MgCd2SnO4 (R3m)

This crystal was derived from MgCd2ZnO4 (R3m; itself made from ZnO by substitution) by replacing Zn by Sn.

r2SCAN: meta-GGA DFT (our DFT code), gave the structure
PET-OMat-S: machine-learned potential, relaxed for itself

Computing times, on virtual CPUs of a shared AMD EPYC server
Method | k-points | One run
r2SCAN (our DFT code) | 12×12×12 | 4.3 min on 1 CPU
r2SCAN (VASP) | 12×12×12 | not given
r2SCAN (our DFT code, second run) | 12×12×12 | 3 min on 1 CPU
HSE06 (our DFT code) | 11×11×11 | 4.5 min on 16 CPUs
PET-OMat-S | n/a | under 1 s on 1 CPU
One run is the wall time to compute the 8-atom cell from scratch, at fixed geometry with those k-points, plus any analysis of its bands, orbitals and charges, which differs between methods.

A machine-learned potential finds that this structure, once disturbed, distorts and gains at least 29 meV per atom. The density of states is a broadened average over interpolated bands, and can be 20% or more from the value at the Fermi level itself.

Trigonal, R3m (No. 160, hexagonal axes), with a = 3.460 Å, c = 36.387 Å
O 3a (0, 0, 0.6914), 3a (0, 0, 0.4422), 3a (0, 0, 0.1925), 3a (0, 0, 0.9281)
Mg 3a (0, 0, 0.2463)
Sn 3a (0, 0, 0.9942)
Cd 3a (0, 0, 0.7527), 3a (0, 0, 0.5027)

Property | Method and value
Formation energy (eV/atom) | r2SCAN gives −1.435
Volume per atom (Å³) | r2SCAN gives 15.72, PET-OMat-S gives 16.46
Density of states at E_F (states/eV per atom) | r2SCAN gives 0.08

It has no band gap in r2SCAN, and the states at the Fermi level are mainly O p and Sn s.

At 0 K, PET-OMat-S finds a vibration that is very soft or unstable.